Orthorhombic Ag2HgPbS2Se2 from first principles

Ag2HgPbS2Se2 was derived from Ag2HgSnS2Se2 (Fmm2) by replacing Sn by Pb.

How was it computed?
Our DFT code relaxed the cell in r2SCAN, with our DFT code's soft PAW datasets, plane waves to 500 eV, Gaussian smearing of 0.1 eV. A copy was also relaxed with PBEsol (our DFT code).

Computing times, on virtual CPUs of a shared AMD EPYC server
Method | k-points | One run
r2SCAN (our DFT code) | 7×7×7 | 3.8 min on 1 CPU
PBEsol (our DFT code) | 7×7×7 | 1.9 min on 1 CPU
TASK (VASP) | 7×7×7 | not given
r2SCAN+rVV10 (our DFT code) | 7×7×7 | 1.9 min on 1 CPU
MS2 (VASP) | 7×7×7 | not given
HSE06 (VASP) | 6×6×6 | not given
HSE12s (our DFT code) | 7×7×7 | 2.1 min on 12 CPUs
One run is the wall time to compute the 8-atom cell from scratch, at fixed geometry with those k-points, plus any analysis of its bands, orbitals and charges, which differs between methods. HSE06 (VASP) takes its exact exchange from every second k-point along each axis.

The formation energy's elemental references include the S8 molecule. For the thermal conductivity, force constants were fitted to randomly displaced supercells, with k-meshes of their own, for the phonons' Boltzmann equation with three-phonon, four-phonon and isotope scattering. The crystal is perfect, ordered and at its 0 K volume, and conduction and scattering by electrons are left out. With r2SCAN or PBEsol, half of about 90 measured crystals came within a fifth and nine in ten within a factor of 2, not counting the softest and most anharmonic, for which no value is given. Heat that tunnels between modes is added, by Wigner's formula. Where a gap was too narrow for Born charges, long-range dipole forces are left out, which in tests changed a value by up to about 10%. A random alloy can conduct several times less than an ordered one, and tens of times less if its masses differ widely. A learned potential lacks long-range dipole forces, and is typically 10 to 25% from DFT.

Where are the atoms?
Orthorhombic, Fmm2 (No. 42), with a = 8.337 Å, b = 8.578 Å, c = 12.152 Å
S 8d (0.254, 0, 0.1087)
Se 8c (0, 0.248, 0.3661)
Ag 8b (1/4, 1/4, 0.0009)
Pb 4a (0, 0, 0.7375)
Hg 4a (0, 0, 0.2315)

What does the calculation predict?
Property | Method and value
Formation energy (eV/atom) | r2SCAN gives −0.205, PBEsol gives −0.121
Volume per atom (Å³) | r2SCAN gives 27.16, PBEsol gives 26.30
Mean lattice thermal conductivity at 300 K (W/(m K)) | r2SCAN gives 0.479, PBEsol gives 0.830
Bulk modulus (GPa) | PBEsol gives 55

It has no band gap in r2SCAN, and the states at the Fermi level are mainly Se p and S p.

What is known of its stability?
At 0 K, r2SCAN finds no imaginary vibration at the zone centre.